Relaxed structures: Y4AsO4Cl

A uniaxial stress strained Y4AsO4Cl along [010]. Positive strain is tensile. Indices refer to the conventional cell of the ordered crystal (P2/m). On the hexagonal axes of the simpler crystal in which Cl and As aren't told apart, [010] is of the type <11-20>. The atoms and the rest of the lattice relaxed, so that the only stress is the imposed one.

Y4AsO4Cl (P2/m), relaxed in PBE (GPAW):
{"group": "P2/m", "cell": {"a": 6.62, "b": 3.848, "c": 6.81, "beta": 90.86}, "sites": [["As", "1e", 0.5, 0.5, 0], ["Cl", "1a", 0, 0, 0], ["O", "2m", 0.3276, 0, 0.6154], ["O", "2n", 0.1567, 0.5, 0.3608], ["Y", "2m", 0.3419, 0, 0.2763], ["Y", "2n", 0.1772, 0.5, 0.6938]]}

Y4AsO4Cl (P2/m), -1% uniaxial strain along [010], relaxed in r2SCAN (VASP):
{"group": "P2/m", "cell": {"a": 6.629, "b": 3.801, "c": 6.798, "beta": 90.8}, "sites": [["As", "1e", 0.5, 0.5, 0], ["Cl", "1a", 0, 0, 0], ["O", "2m", 0.3286, 0, 0.6153], ["O", "2n", 0.1557, 0.5, 0.3607], ["Y", "2m", 0.3414, 0, 0.2762], ["Y", "2n", 0.1768, 0.5, 0.6957]]}

Y4AsO4Cl (P2/m), -1% uniaxial strain along [010], relaxed in PBE (GPAW):
{"group": "P2/m", "cell": {"a": 6.642, "b": 3.809, "c": 6.826, "beta": 90.85}, "sites": [["As", "1e", 0.5, 0.5, 0], ["Cl", "1a", 0, 0, 0], ["O", "2m", 0.3289, 0, 0.6153], ["O", "2n", 0.1557, 0.5, 0.3609], ["Y", "2m", 0.3417, 0, 0.2763], ["Y", "2n", 0.1771, 0.5, 0.6942]]}

Y4AsO4Cl (P2/m), -1% uniaxial strain along [010], relaxed in LDA (CP2K):
{"group": "P2/m", "cell": {"a": 6.515, "b": 3.73, "c": 6.658, "beta": 90.8}, "sites": [["As", "1e", 0.5, 0.5, 0], ["Cl", "1a", 0, 0, 0], ["O", "2m", 0.3292, 0, 0.6161], ["O", "2n", 0.1564, 0.5, 0.3606], ["Y", "2m", 0.3409, 0, 0.2761], ["Y", "2n", 0.1764, 0.5, 0.6976]]}

Y4AsO4Cl (P2/m), -0.5% uniaxial strain along [010], relaxed in r2SCAN (VASP):
{"group": "P2/m", "cell": {"a": 6.618, "b": 3.82, "c": 6.79, "beta": 90.81}, "sites": [["As", "1e", 0.5, 0.5, 0], ["Cl", "1a", 0, 0, 0], ["O", "2m", 0.328, 0, 0.6154], ["O", "2n", 0.1562, 0.5, 0.3606], ["Y", "2m", 0.3414, 0, 0.2762], ["Y", "2n", 0.1769, 0.5, 0.6955]]}

Y4AsO4Cl (P2/m), -0.5% uniaxial strain along [010], relaxed in PBE (GPAW):
{"group": "P2/m", "cell": {"a": 6.631, "b": 3.828, "c": 6.818, "beta": 90.85}, "sites": [["As", "1e", 0.5, 0.5, 0], ["Cl", "1a", 0, 0, 0], ["O", "2m", 0.3283, 0, 0.6154], ["O", "2n", 0.1562, 0.5, 0.3608], ["Y", "2m", 0.3418, 0, 0.2763], ["Y", "2n", 0.1772, 0.5, 0.694]]}

Y4AsO4Cl (P2/m), -0.5% uniaxial strain along [010], relaxed in LDA (CP2K):
{"group": "P2/m", "cell": {"a": 6.504, "b": 3.748, "c": 6.65, "beta": 90.78}, "sites": [["As", "1e", 0.5, 0.5, 0], ["Cl", "1a", 0, 0, 0], ["O", "2m", 0.3284, 0, 0.6162], ["O", "2n", 0.157, 0.5, 0.3605], ["Y", "2m", 0.341, 0, 0.2761], ["Y", "2n", 0.1764, 0.5, 0.6975]]}

Y4AsO4Cl (P2/m), +0.5% uniaxial strain along [010], relaxed in r2SCAN (VASP):
{"group": "P2/m", "cell": {"a": 6.596, "b": 3.859, "c": 6.775, "beta": 90.81}, "sites": [["As", "1e", 0.5, 0.5, 0], ["Cl", "1a", 0, 0, 0], ["O", "2m", 0.3267, 0, 0.6155], ["O", "2n", 0.1572, 0.5, 0.3605], ["Y", "2m", 0.3416, 0, 0.2761], ["Y", "2n", 0.177, 0.5, 0.6951]]}

Y4AsO4Cl (P2/m), +0.5% uniaxial strain along [010], relaxed in PBE (GPAW):
{"group": "P2/m", "cell": {"a": 6.61, "b": 3.867, "c": 6.802, "beta": 90.87}, "sites": [["As", "1e", 0.5, 0.5, 0], ["Cl", "1a", 0, 0, 0], ["O", "2m", 0.327, 0, 0.6155], ["O", "2n", 0.1571, 0.5, 0.3607], ["Y", "2m", 0.342, 0, 0.2763], ["Y", "2n", 0.1773, 0.5, 0.6936]]}

Y4AsO4Cl (P2/m), +0.5% uniaxial strain along [010], relaxed in LDA (CP2K):
{"group": "P2/m", "cell": {"a": 6.481, "b": 3.786, "c": 6.634, "beta": 90.76}, "sites": [["As", "1e", 0.5, 0.5, 0], ["Cl", "1a", 0, 0, 0], ["O", "2m", 0.3269, 0, 0.6165], ["O", "2n", 0.158, 0.5, 0.3603], ["Y", "2m", 0.3412, 0, 0.276], ["Y", "2n", 0.1764, 0.5, 0.6972]]}

Y4AsO4Cl (P2/m), +1% uniaxial strain along [010], relaxed in r2SCAN (VASP):
{"group": "P2/m", "cell": {"a": 6.586, "b": 3.878, "c": 6.767, "beta": 90.82}, "sites": [["As", "1e", 0.5, 0.5, 0], ["Cl", "1a", 0, 0, 0], ["O", "2m", 0.3261, 0, 0.6155], ["O", "2n", 0.1577, 0.5, 0.3605], ["Y", "2m", 0.3417, 0, 0.2761], ["Y", "2n", 0.1771, 0.5, 0.695]]}

Y4AsO4Cl (P2/m), +1% uniaxial strain along [010], relaxed in PBE (GPAW):
{"group": "P2/m", "cell": {"a": 6.599, "b": 3.886, "c": 6.794, "beta": 90.88}, "sites": [["As", "1e", 0.5, 0.5, 0], ["Cl", "1a", 0, 0, 0], ["O", "2m", 0.3264, 0, 0.6155], ["O", "2n", 0.1576, 0.5, 0.3607], ["Y", "2m", 0.3422, 0, 0.2763], ["Y", "2n", 0.1773, 0.5, 0.6934]]}

Y4AsO4Cl (P2/m), +1% uniaxial strain along [010], relaxed in LDA (CP2K):
{"group": "P2/m", "cell": {"a": 6.47, "b": 3.805, "c": 6.627, "beta": 90.74}, "sites": [["As", "1e", 0.5, 0.5, 0], ["Cl", "1a", 0, 0, 0], ["O", "2m", 0.3263, 0, 0.6165], ["O", "2n", 0.1586, 0.5, 0.3602], ["Y", "2m", 0.3413, 0, 0.276], ["Y", "2n", 0.1765, 0.5, 0.697]]}

Y4AsO4Cl (P2/m), +1% uniaxial strain along [010], other dimensions held, relaxed in r2SCAN (VASP):
{"group": "P2/m", "cell": {"a": 6.607, "b": 3.878, "c": 6.782, "beta": 90.81}, "sites": [["As", "1e", 0.5, 0.5, 0], ["Cl", "1a", 0, 0, 0], ["O", "2m", 0.3263, 0, 0.6153], ["O", "2n", 0.1573, 0.5, 0.3606], ["Y", "2m", 0.3418, 0, 0.2762], ["Y", "2n", 0.1771, 0.5, 0.6945]]}

Y4AsO4Cl (P2/m), +1% uniaxial strain along [010], other dimensions held, relaxed in PBE (GPAW):
{"group": "P2/m", "cell": {"a": 6.62, "b": 3.886, "c": 6.81, "beta": 90.86}, "sites": [["As", "1e", 0.5, 0.5, 0], ["Cl", "1a", 0, 0, 0], ["O", "2m", 0.3267, 0, 0.6152], ["O", "2n", 0.1572, 0.5, 0.3609], ["Y", "2m", 0.3423, 0, 0.2764], ["Y", "2n", 0.1773, 0.5, 0.6929]]}

Y4AsO4Cl (P2/m), +1% uniaxial strain along [010], other dimensions held, relaxed in LDA (CP2K):
{"group": "P2/m", "cell": {"a": 6.492, "b": 3.805, "c": 6.642, "beta": 90.77}, "sites": [["As", "1e", 0.5, 0.5, 0], ["Cl", "1a", 0, 0, 0], ["O", "2m", 0.3266, 0, 0.6163], ["O", "2n", 0.1581, 0.5, 0.3603], ["Y", "2m", 0.3414, 0, 0.2761], ["Y", "2n", 0.1765, 0.5, 0.6965]]}
